Relaxed structures: Ag3Ga3Sn2

Hydrostatic pressure was applied to Ag3Ga3Sn2. The atoms and the lattice relaxed at each pressure.

Ag3Ga3Sn2 (Pmm2), at 0.5 GPa, relaxed in PBE (VASP):
{"group": "Pmm2", "cell": {"a": 4.626, "b": 5.844, "c": 6.138}, "sites": [["Ag", "1b", 0, 0.5, 0.2812], ["Ag", "2h", 0.5, 0.2445, 0.1387], ["Ga", "1c", 0.5, 0, 0.7294], ["Ga", "2g", 0, 0.2584, 0.8675], ["Sn", "1a", 0, 0, 0.3894], ["Sn", "1d", 0.5, 0.5, 0.5876]]}

Ag3Ga3Sn2 (Pmm2), at 1 GPa, relaxed in PBE (VASP):
{"group": "Pmm2", "cell": {"a": 4.627, "b": 5.83, "c": 6.096}, "sites": [["Ag", "1b", 0, 0.5, 0.2822], ["Ag", "2h", 0.5, 0.2448, 0.1388], ["Ga", "1c", 0.5, 0, 0.7281], ["Ga", "2g", 0, 0.258, 0.8667], ["Sn", "1a", 0, 0, 0.3886], ["Sn", "1d", 0.5, 0.5, 0.5899]]}

Ag3Ga3Sn2 (Pmm2), at 2 GPa, relaxed in PBE (VASP):
{"group": "Pmm2", "cell": {"a": 4.624, "b": 5.807, "c": 6.026}, "sites": [["Ag", "1b", 0, 0.5, 0.2847], ["Ag", "2h", 0.5, 0.2452, 0.1388], ["Ga", "1c", 0.5, 0, 0.725], ["Ga", "2g", 0, 0.2572, 0.866], ["Sn", "1a", 0, 0, 0.3869], ["Sn", "1d", 0.5, 0.5, 0.5936]]}
